Relaxed structures: HfSeTe

Sheets with different numbers of (0001) layers were taken from layered HfSeTe, stacked as in the bulk. Each sheet stands free in vacuum, and its atoms and in-plane lattice relaxed.

HfSeTe (P3m1), relaxed in PBE+D3(BJ) (VASP):
{"group": "P3m1", "cell": {"a": 3.796, "c": 19.127}, "sites": [["Hf", "1b", "1/3", "2/3", 0.3234], ["Hf", "1b", "1/3", "2/3", 0.6803], ["Hf", "1b", "1/3", "2/3", 0.9899], ["Se", "1a", 0, 0, 0.2446], ["Se", "1a", 0, 0, 0.9114], ["Se", "1c", "2/3", "1/3", 0.7589], ["Te", "1a", 0, 0, 0.5826], ["Te", "1c", "2/3", "1/3", 0.0877], ["Te", "1c", "2/3", "1/3", 0.4211]]}

A sheet of HfSeTe (P3m1), 2 layers, relaxed in PBE+D3(BJ) (VASP):
6
Lattice="3.8095 0 0 -1.9048 3.2992 0 0 0 22.8384" pbc="T T F"
Se 0 0 6.501
Hf 1.905 1.1 8.002
Te 0 2.199 9.867
Te 0 0 12.974
Hf 1.905 1.1 14.839
Se 0 2.199 16.34

A sheet of HfSeTe (P3m1), 3 layers, relaxed in PBE+D3(BJ) (VASP):
9
Lattice="3.8033 0 0 -1.9017 3.2938 0 0 0 29.1259" pbc="T T F"
Se 0 0 6.498
Hf 1.902 1.098 8.002
Te 0 2.196 9.87
Te 0 0 12.967
Hf 1.902 1.098 14.833
Se 0 2.196 16.335
Se 0 0 19.263
Hf 1.902 1.098 20.758
Te 0 2.196 22.634

A sheet of HfSeTe (P3m1), 5 layers, relaxed in PBE+D3(BJ) (VASP):
15
Lattice="3.801 0 0 -1.9005 3.2918 0 0 0 41.9662" pbc="T T F"
Se 0 0 6.491
Hf 1.9 1.097 7.997
Te 0 2.195 9.866
Te 0 0 12.965
Hf 1.9 1.097 14.832
Se 0 2.195 16.334
Se 0 0 19.257
Hf 1.9 1.097 20.757
Te 0 2.195 22.625
Se 0 0 25.631
Hf 1.9 1.097 27.137
Te 0 2.195 29.004
Te 0 0 32.102
Hf 1.9 1.097 33.971
Se 0 2.195 35.477
